Relaxed structures: Ga2Al3Sb5

One point defect at a time was put into Ga2Al3Sb5: Ga vacancy; Sb vacancy (next to 4 Ga); Sb interstitial. The perfect cell has 30 atoms. Its lattice was held, and the atoms relaxed.

Ga2Al3Sb5 (I-4m2), relaxed in r2SCAN:
{"group": "I-4m2", "cell": {"a": 4.36, "c": 30.74}, "sites": [["Al", "2b", 0, 0, 0.5], ["Al", "4e", 0, 0, 0.1006], ["Ga", "4e", 0, 0, 0.2995], ["Sb", "2c", 0, 0.5, 0.25], ["Sb", "4f", 0, 0.5, 0.0503], ["Sb", "4f", 0, 0.5, 0.6507]]}

A neutral Ga vacancy in Ga2Al3Sb5 (I-4m2), 30-atom cell, relaxed in r2SCAN:
29
Lattice="4.3603 4.3603 0 4.3603 -8.7205 0 -2.1801 -2.1801 -15.3701" pbc="T T T"
Sb 4.36 -6.54 -13.826
Sb -0.004 -2.177 -13.826
Sb 4.364 -2.183 -13.826
Al 4.36 -8.718 -12.258
Al 0 -4.36 -12.255
Al 4.361 -4.363 -12.258
Sb 2.18 -8.721 -10.696
Sb 2.186 -4.348 -10.694
Sb 2.174 -0.013 -10.694
Ga 2.129 -6.526 -9.145
Ga 2.18 -2.18 -9.081
Ga 2.232 2.165 -9.145
Sb 4.36 -6.54 -7.693
Sb -0.004 -2.301 -7.535
Sb 4.364 -2.06 -7.535
Ga 4.331 -4.336 -6.144
Ga 0.029 -0.024 -6.144
Sb 2.04 -4.362 -4.793
Sb 2.32 0.001 -4.793
Sb 6.54 -4.36 -4.617
Al 2.18 -2.18 -3.221
Al 6.527 -2.118 -3.152
Al 2.194 2.118 -3.152
Sb 4.36 -6.54 -1.586
Sb 4.344 -2.183 -1.59
Sb 4.377 2.183 -1.59
Al 4.357 -8.722 -0.028
Al 4.364 -4.359 -0.028
Al 4.36 0 -0.028

A neutral Ga vacancy in Ga2Al3Sb5 (I-4m2), 30-atom cell, relaxed in PBEsol:
29
Lattice="4.3473 4.3473 0 4.3473 -8.6946 0 -2.1737 -2.1737 -15.305" pbc="T T T"
Sb 4.347 -6.521 -13.767
Sb -0.007 -2.17 -13.767
Sb 4.354 -2.177 -13.767
Al 4.342 -8.69 -12.192
Al 4.352 -4.352 -12.192
Al 0 -4.347 -12.186
Sb 2.174 -8.695 -10.613
Sb 2.186 -4.321 -10.616
Sb 2.162 -0.027 -10.616
Ga 2.103 -6.498 -9.077
Ga 2.244 2.151 -9.077
Ga 2.174 -2.174 -8.983
Sb 4.347 -6.521 -7.647
Sb -0.008 -2.39 -7.413
Sb 4.356 -1.957 -7.413
Ga 4.307 -4.309 -6.114
Ga 0.04 -0.039 -6.114
Sb 1.938 -4.35 -4.874
Sb 2.409 0.003 -4.874
Sb 6.521 -4.347 -4.604
Al 2.174 -2.174 -3.269
Al 6.501 -2.086 -3.169
Al 2.193 2.086 -3.169
Sb 4.347 -6.521 -1.61
Sb 4.318 -2.179 -1.615
Sb 4.377 2.179 -1.615
Al 4.341 -8.695 -0.042
Al 4.354 -4.347 -0.042
Al 4.347 0 -0.042

A neutral Sb vacancy (next to 4 Ga) in Ga2Al3Sb5 (I-4m2), 30-atom cell, relaxed in r2SCAN:
29
Lattice="4.3603 4.3603 0 4.3603 -8.7205 0 -2.1801 -2.1801 -15.3701" pbc="T T T"
Al 2.167 -6.545 -15.362
Al 6.501 -6.542 -15.36
Al 2.159 -2.209 -15.341
Sb 4.338 -6.614 -13.773
Sb 4.354 -2.273 -13.777
Sb -0.039 -2.248 -13.776
Al -0.086 -4.471 -12.203
Al 4.414 -4.462 -12.183
Al -0.015 -0.08 -12.19
Sb 2.151 -4.507 -10.731
Sb 6.597 -4.641 -10.56
Sb 2.111 -0.223 -10.544
Ga 2.132 -6.706 -9.249
Ga 2.071 -2.488 -8.978
Ga 2.38 1.872 -8.838
Sb 4.329 -6.417 -7.678
Sb 4.364 -2.051 -7.683
Ga 4.442 0.665 -7.084
Ga 4.305 -4.197 -6.11
Ga 4.354 -8.184 -5.764
Sb 1.977 -4.214 -4.838
Sb 2.391 0.103 -4.837
Sb 6.461 -4.326 -4.547
Al 2.162 -2.097 -3.208
Al 6.46 -2.016 -3.156
Al 2.174 2.145 -3.079
Sb 4.303 -6.526 -1.577
Sb 4.306 -2.171 -1.571
Sb 4.375 2.184 -1.549

A neutral Sb vacancy (next to 4 Ga) in Ga2Al3Sb5 (I-4m2), 30-atom cell, relaxed in PBEsol:
29
Lattice="4.3473 4.3473 0 4.3473 -8.6946 0 -2.1737 -2.1737 -15.305" pbc="T T T"
Al 2.163 -6.526 -15.301
Al 6.477 -6.52 -15.296
Al 2.152 -2.206 -15.278
Sb 4.323 -6.595 -13.707
Sb 4.344 -2.272 -13.716
Sb -0.042 -2.242 -13.713
Al -0.095 -4.46 -12.144
Al 4.411 -4.448 -12.117
Al -0.015 -0.079 -12.127
Sb 2.144 -4.496 -10.678
Sb 6.582 -4.655 -10.491
Sb 2.103 -0.24 -10.474
Ga 2.12 -6.698 -9.208
Ga 2.053 -2.495 -8.908
Ga 2.386 1.85 -8.77
Sb 4.315 -6.372 -7.646
Sb 4.353 -2.015 -7.635
Ga 4.439 0.713 -7.122
Ga 4.285 -4.167 -6.071
Ga 4.356 -8.142 -5.729
Sb 2.429 0.092 -4.856
Sb 1.93 -4.2 -4.849
Sb 6.444 -4.32 -4.522
Al 2.151 -2.091 -3.214
Al 6.437 -2.001 -3.158
Al 2.168 2.113 -3.077
Sb 4.286 -6.508 -1.581
Sb 4.287 -2.168 -1.574
Sb 4.364 2.177 -1.545

A neutral Sb interstitial in Ga2Al3Sb5 (I-4m2), 30-atom cell, relaxed in r2SCAN:
31
Lattice="4.3603 4.3603 0 4.3603 -8.7205 0 -2.1801 -2.1801 -15.3701" pbc="T T T"
Al 6.496 -6.503 -15.285
Sb 4.28 -2.17 -13.883
Sb 4.278 -6.535 -13.837
Sb -0.027 -2.155 -13.831
Al 4.321 -8.704 -12.324
Al -0.093 -4.353 -12.344
Al 4.259 -4.334 -12.348
Sb 2.106 -8.663 -10.87
Sb 2.079 -4.305 -10.819
Sb 2.111 0.034 -10.782
Ga 6.314 -6.443 -9.371
Ga 2.02 -6.504 -9.346
Ga 2.032 -2.147 -9.27
Sb 4.209 -6.591 -7.815
Sb -0.219 -2.334 -7.833
Sb 4.237 -2.259 -7.803
Ga 4.331 -4.423 -6.357
Ga 4.516 -0.133 -6.335
Ga 1.533 1.137 -5.97
Sb 0.133 -1.041 -5.351
Sb 2.268 -4.414 -4.72
Sb 6.321 -4.398 -4.605
Sb 3.13 0.049 -4.032
Al 1.943 -2.205 -3.23
Al 6.441 -2.176 -3.099
Al 6.459 -6.455 -2.928
Sb 4.218 -2.236 -1.602
Sb 4.227 -6.585 -1.52
Sb 4.312 2.248 -1.436
Al 4.289 -0.039 -0.06
Al 4.3 -4.373 -0.024

A neutral Sb interstitial in Ga2Al3Sb5 (I-4m2), 30-atom cell, relaxed in PBEsol:
31
Lattice="4.3473 4.3473 0 4.3473 -8.6946 0 -2.1737 -2.1737 -15.305" pbc="T T T"
Al 6.466 -6.475 -15.215
Sb 4.243 -6.53 -13.781
Sb -0.033 -2.152 -13.767
Sb 4.252 -2.181 -13.842
Al -0.112 -4.356 -12.304
Al 4.231 -4.33 -12.297
Al 4.296 -8.687 -12.247
Sb 2.074 -8.647 -10.804
Sb 2.053 -4.288 -10.781
Sb 2.107 0.052 -10.719
Ga 2.01 -6.469 -9.307
Ga 6.234 -6.425 -9.276
Ga 2.01 -2.136 -9.24
Sb -0.222 -2.262 -7.765
Sb 4.206 -2.266 -7.781
Sb 4.138 -6.733 -7.713
Ga 4.322 -4.471 -6.384
Ga 4.488 -0.123 -6.328
Ga 1.8 1.403 -5.879
Sb 0.285 -0.905 -5.303
Sb 2.268 -4.417 -4.725
Sb 6.341 -4.375 -4.642
Sb 3.224 -0.004 -3.934
Al 1.846 -2.223 -3.261
Al 6.383 -2.174 -3.097
Al 6.444 -6.437 -2.959
Sb 4.204 -6.587 -1.557
Sb 4.154 -2.255 -1.621
Sb 4.27 2.231 -1.415
Al 4.255 -0.069 -0.073
Al 4.272 -4.394 -0.043
